Hf3Ti3GeSi2 (P-62m)

The starting structure is a calculated one from the Open Quantum Materials Database.

How was it computed?
Structure relaxed by r2SCAN in our DFT code. Also run on that structure: the hybrid HSE06 (our DFT code). Relaxed separately: PBEsol (our DFT code) and the machine-learned potential PET-MAD-S 1.6.

Computing times, on virtual CPUs of a shared Intel Xeon server
Method | k-points | One run
r2SCAN (our DFT code) | 5×5×9 | 1.9 min on 1 CPU
r2SCAN (VASP) | 5×5×9 | not given
PBEsol (our DFT code) | 5×5×9 | 56 s on 1 CPU
r2SCAN+D3(BJ)-ATM (our DFT code) | 5×5×9 | 74 s on 1 CPU
HSE06 (our DFT code) | 5×5×9 | 2 min on 6 CPUs
PET-MAD-S 1.6 | n/a | under 1 s on 1 CPU
One run is the wall time to compute the 9-atom cell from scratch, at fixed geometry with those k-points, plus any analysis of its bands, orbitals and charges, which differs between methods.

HSE06 tends to make a metal's bands too wide and its moments too large, so a GGA is often nearer to measurement. The density of states is a broadened average over interpolated bands, and can be 20% or more from the value at the Fermi level itself.

What does the calculation predict?
Property | r2SCAN | HSE06 | PBEsol | PET-MAD-S 1.6
Formation energy (eV/atom) | −0.774 | n/a | −0.782 | −0.750
Volume per atom (Å³) | 17.29 | n/a | 16.93 | 17.36
Bulk modulus (GPa) | n/a | n/a | 151 | 124
Density of states at E_F (states/eV per atom) | 0.49 | 0.37 | 0.54 | n/a
Shear modulus (GPa) | n/a | n/a | 92 | 73
Debye temperature from elasticity (K) | n/a | n/a | 416 | 372
Highest phonon at Γ (cm⁻¹) | n/a | n/a | 363 | 343

It has no band gap in r2SCAN, and the states at the Fermi level are mainly Ti d and Hf d. It has none in HSE06 either.

What is known of its stability?
At 0 K, PBEsol finds no imaginary vibration at the zone centre.

Where are the atoms?
data_Hf3Ti3GeSi2
_symmetry_space_group_name_H-M 'P-62m'
_symmetry_Int_Tables_number 189
_cell_length_a 7.022
_cell_length_b 7.022
_cell_length_c 3.644
_cell_angle_alpha 90
_cell_angle_beta 90
_cell_angle_gamma 120
loop_
_atom_site_label
_atom_site_fract_x
_atom_site_fract_y
_atom_site_fract_z
Si1 0.3333 0.6667 0.5
Ti1 0 0.2544 0.5
Ge1 0 0 0
Hf1 0 0.5923 0